Relaxed structures: W2SeTe3

In W2SeTe3 at 6 GPa, every W atom was replaced by Zr, Hf or Re. Each began in the structure of W2SeTe3, and the atoms and the lattice relaxed at 6 GPa within its symmetry.

Zr2SeTe3 (P3m1), at 6 GPa, relaxed in PBE+D3(BJ):
{"group": "P3m1", "cell": {"a": 3.671, "c": 12.792}, "sites": [["Se", "1a", 0, 0, 0.1117], ["Te", "1a", 0, 0, 0.3872], ["Te", "1c", "2/3", "1/3", 0.6067], ["Te", "1c", "2/3", "1/3", 0.904], ["Zr", "1a", 0, 0, 0.7556], ["Zr", "1c", "2/3", "1/3", 0.2348]]}

Hf2SeTe3 (P3m1), at 6 GPa, relaxed in PBE+D3(BJ):
{"group": "P3m1", "cell": {"a": 3.66, "c": 12.79}, "sites": [["Hf", "1a", 0, 0, 0.7553], ["Hf", "1c", "2/3", "1/3", 0.2356], ["Se", "1a", 0, 0, 0.1125], ["Te", "1a", 0, 0, 0.3864], ["Te", "1c", "2/3", "1/3", 0.6075], ["Te", "1c", "2/3", "1/3", 0.9026]]}

Re2SeTe3 (P3m1), at 6 GPa, relaxed in PBE+D3(BJ):
{"group": "P3m1", "cell": {"a": 3.279, "c": 13.092}, "sites": [["Re", "1a", 0, 0, 0.7555], ["Re", "1c", "2/3", "1/3", 0.2359], ["Se", "1a", 0, 0, 0.1126], ["Te", "1a", 0, 0, 0.385], ["Te", "1c", "2/3", "1/3", 0.6094], ["Te", "1c", "2/3", "1/3", 0.9017]]}
